Cubic Pd2NiSn from first principles

This crystal was derived from Pd2AgSn (Fm-3m) by replacing Ag by Ni.

Method
Structure relaxed by r2SCAN in our DFT code. Also run on that structure: RPA@r2SCAN (VASP). Relaxed separately: the hybrid HSE06 (our DFT code) and PBEsol (our DFT code).

Computing times, on virtual CPUs of a shared AMD EPYC server
Method | k-points | One run
r2SCAN (our DFT code) | 11×11×11 | 23 s on 1 CPU
r2SCAN (VASP) | 11×11×11 | not given
PBEsol (our DFT code) | 11×11×11 | 13 s on 1 CPU
v2-sregTM (VASP) | 11×11×11 | not given
r2SCAN+rVV10 (our DFT code) | 11×11×11 | 12 s on 1 CPU
HSE06 (our DFT code) | 9×9×9 | 34 s on 4 CPUs
RPA@r2SCAN (VASP) | n/a | not given
One run is the wall time to compute the 4-atom cell from scratch, at fixed geometry with those k-points, plus any analysis of its bands, orbitals and charges, which differs between methods. The RPA's time for a cell covers about twenty starts of its program, on the primitive cell and several k-meshes, which count as one run.

A machine-learned potential finds that this structure, once disturbed, distorts and gains at least 37 meV per atom. The properties listed below are for a state with no moment on Ni. The RPA's numerical error is about 5 meV per atom in a crystal with a clear gap and 15 in one without, or at times three times that, so it doesn't resolve smaller differences. Its formation energies count from magnetic elements whose own energies can be 0.1 to 0.2 eV per atom off. The Fermi velocity is from interpolated bands, which at times puts it 10 to 20% too low. HSE06 tends to make a metal's bands too wide and its moments too large, so a GGA is often nearer to measurement. The density of states is a broadened average over interpolated bands, and can be 20% or more from the value at the Fermi level itself.

Structure
The crystal is cubic, Fm-3m (No. 225), with a = 6.219 Å. Its sites are Pd 8c (1/4, 1/4, 1/4); Ni 4a (0, 0, 0); Sn 4b (0, 0, 1/2).

Properties
Property | Method and value
Formation energy (eV/atom) | r2SCAN gives −0.298, HSE06 gives −0.453, PBEsol gives −0.349, RPA@r2SCAN gives −0.410
Volume per atom (Å³) | r2SCAN gives 15.03, HSE06 gives 14.98, PBEsol gives 14.79
Density of states at E_F (states/eV per atom) | r2SCAN gives 0.56, HSE06 gives 0.41, PBEsol gives 0.57
Highest phonon at Γ (cm⁻¹) | PBEsol gives 194
Mean Fermi velocity (10⁵ m/s) | r2SCAN gives 6.2, HSE06 gives 8.5, PBEsol gives 6.0

It has no band gap in r2SCAN, and the states at the Fermi level are mainly Ni d and Pd d. It has none in HSE06 either.

Stability
At 0 K, PBEsol finds it unstable against strain.